Relaxed structures: Al4NP2Sb

Shear strain was applied to Al4NP2Sb between [010] and [001]. The strain is the decrease of the right angle between them, in hundredths of a radian. Indices refer to the conventional cell of the ordered crystal (Amm2). Only the atoms relaxed in the strained cells.

Al4NP2Sb (Amm2), relaxed in PBEsol (VASP):
{"group": "Amm2", "cell": {"a": 3.63, "b": 7.72, "c": 10.926}, "sites": [["Al", "2b", 0.5, 0, 0.0303], ["Al", "2b", 0.5, 0, 0.4671], ["Al", "4d", 0, 0.201, 0.258], ["N", "2a", 0, 0, 0.3688], ["P", "4e", 0.5, 0.2383, 0.6266], ["Sb", "2a", 0, 0, 0.8646]]}

Al4NP2Sb (Amm2), relaxed in BEEF-vdW (VASP):
{"group": "Amm2", "cell": {"a": 3.742, "b": 7.775, "c": 10.954}, "sites": [["Al", "2b", 0.5, 0, 0.5248], ["Al", "2b", 0.5, 0, 0.9711], ["Al", "4d", 0, 0.2032, 0.7574], ["N", "2a", 0, 0, 0.8675], ["P", "4e", 0.5, 0.2439, 0.1277], ["Sb", "2a", 0, 0, 0.3665]]}

Al4NP2Sb (Amm2), +1.5% shear strain between [010] and [001], relaxed in r2SCAN (VASP):
{"group": "Pm", "cell": {"a": 6.599, "b": 3.728, "c": 6.694, "beta": 109.15}, "sites": [["Al", "1a", 0.0531, 0, 0.0383], ["Al", "1a", 0.4611, 0, 0.4448], ["Al", "1b", 0.0225, 0.5, 0.4767], ["Al", "1b", 0.4711, 0.5, 0.0279], ["N", "1a", 0.3681, 0, 0.1322], ["P", "1b", 0.3845, 0.5, 0.6273], ["P", "1b", 0.8716, 0.5, 0.1181], ["Sb", "1a", 0.868, 0, 0.6348]]}

Al4NP2Sb (Amm2), +1.5% shear strain between [010] and [001], relaxed in PBEsol (VASP):
{"group": "Pm", "cell": {"a": 6.64, "b": 3.63, "c": 6.735, "beta": 109.51}, "sites": [["Al", "1a", 0.0557, 0, 0.0403], ["Al", "1a", 0.4582, 0, 0.4418], ["Al", "1b", 0.0303, 0.5, 0.4696], ["Al", "1b", 0.4665, 0.5, 0.0324], ["N", "1a", 0.3689, 0, 0.1313], ["P", "1b", 0.3901, 0.5, 0.635], ["P", "1b", 0.8647, 0.5, 0.1132], ["Sb", "1a", 0.8656, 0, 0.6363]]}

Al4NP2Sb (Amm2), +1.5% shear strain between [010] and [001], relaxed in BEEF-vdW (VASP):
{"group": "Pm", "cell": {"a": 6.669, "b": 3.741, "c": 6.764, "beta": 109.27}, "sites": [["Al", "1a", 0.0531, 0, 0.0389], ["Al", "1a", 0.4601, 0, 0.4447], ["Al", "1b", 0.0245, 0.5, 0.4748], ["Al", "1b", 0.4707, 0.5, 0.0287], ["N", "1a", 0.3676, 0, 0.1327], ["P", "1b", 0.3851, 0.5, 0.628], ["P", "1b", 0.8712, 0.5, 0.1175], ["Sb", "1a", 0.8677, 0, 0.6347]]}

Al4NP2Sb (Amm2), +3% shear strain between [010] and [001], relaxed in r2SCAN (VASP):
{"group": "Pm", "cell": {"a": 6.552, "b": 3.728, "c": 6.741, "beta": 109.16}, "sites": [["Al", "1a", 0.0521, 0, 0.0377], ["Al", "1a", 0.4606, 0, 0.4437], ["Al", "1b", 0.0221, 0.5, 0.4762], ["Al", "1b", 0.4706, 0.5, 0.0278], ["N", "1a", 0.3684, 0, 0.1324], ["P", "1b", 0.3858, 0.5, 0.6269], ["P", "1b", 0.8713, 0.5, 0.1193], ["Sb", "1a", 0.8692, 0, 0.636]]}

Al4NP2Sb (Amm2), +3% shear strain between [010] and [001], relaxed in PBEsol (VASP):
{"group": "Pm", "cell": {"a": 6.593, "b": 3.63, "c": 6.782, "beta": 109.52}, "sites": [["Al", "1a", 0.0544, 0, 0.0396], ["Al", "1a", 0.4575, 0, 0.4406], ["Al", "1b", 0.0303, 0.5, 0.4694], ["Al", "1b", 0.4658, 0.5, 0.0322], ["N", "1a", 0.369, 0, 0.1315], ["P", "1b", 0.3919, 0.5, 0.6348], ["P", "1b", 0.8646, 0.5, 0.1147], ["Sb", "1a", 0.8666, 0, 0.6372]]}

Al4NP2Sb (Amm2), +3% shear strain between [010] and [001], relaxed in BEEF-vdW (VASP):
{"group": "Pm", "cell": {"a": 6.622, "b": 3.741, "c": 6.812, "beta": 109.28}, "sites": [["Al", "1a", 0.0521, 0, 0.0384], ["Al", "1a", 0.4595, 0, 0.4437], ["Al", "1b", 0.0242, 0.5, 0.4743], ["Al", "1b", 0.4702, 0.5, 0.0287], ["N", "1a", 0.3678, 0, 0.1329], ["P", "1b", 0.3865, 0.5, 0.6275], ["P", "1b", 0.8709, 0.5, 0.1187], ["Sb", "1a", 0.8688, 0, 0.6358]]}

Al4NP2Sb (Amm2), +4.5% shear strain between [010] and [001], relaxed in r2SCAN (VASP):
{"group": "Pm", "cell": {"a": 6.505, "b": 3.728, "c": 6.788, "beta": 109.17}, "sites": [["Al", "1a", 0.051, 0, 0.0374], ["Al", "1a", 0.4601, 0, 0.4426], ["Al", "1b", 0.0216, 0.5, 0.4758], ["Al", "1b", 0.4699, 0.5, 0.0278], ["N", "1a", 0.3686, 0, 0.1325], ["P", "1b", 0.3871, 0.5, 0.6261], ["P", "1b", 0.8711, 0.5, 0.1205], ["Sb", "1a", 0.8705, 0, 0.6373]]}

Al4NP2Sb (Amm2), +4.5% shear strain between [010] and [001], relaxed in PBEsol (VASP):
{"group": "Pm", "cell": {"a": 6.546, "b": 3.63, "c": 6.83, "beta": 109.53}, "sites": [["Al", "1a", 0.0531, 0, 0.0389], ["Al", "1a", 0.4568, 0, 0.4395], ["Al", "1b", 0.0302, 0.5, 0.4691], ["Al", "1b", 0.465, 0.5, 0.032], ["N", "1a", 0.3691, 0, 0.1317], ["P", "1b", 0.3937, 0.5, 0.6346], ["P", "1b", 0.8645, 0.5, 0.116], ["Sb", "1a", 0.8678, 0, 0.6381]]}

Al4NP2Sb (Amm2), +4.5% shear strain between [010] and [001], relaxed in BEEF-vdW (VASP):
{"group": "Pm", "cell": {"a": 6.574, "b": 3.741, "c": 6.859, "beta": 109.29}, "sites": [["Al", "1a", 0.051, 0, 0.0379], ["Al", "1a", 0.4589, 0, 0.4426], ["Al", "1b", 0.0239, 0.5, 0.4737], ["Al", "1b", 0.4694, 0.5, 0.029], ["N", "1a", 0.368, 0, 0.1331], ["P", "1b", 0.388, 0.5, 0.627], ["P", "1b", 0.8705, 0.5, 0.1198], ["Sb", "1a", 0.8701, 0, 0.6369]]}
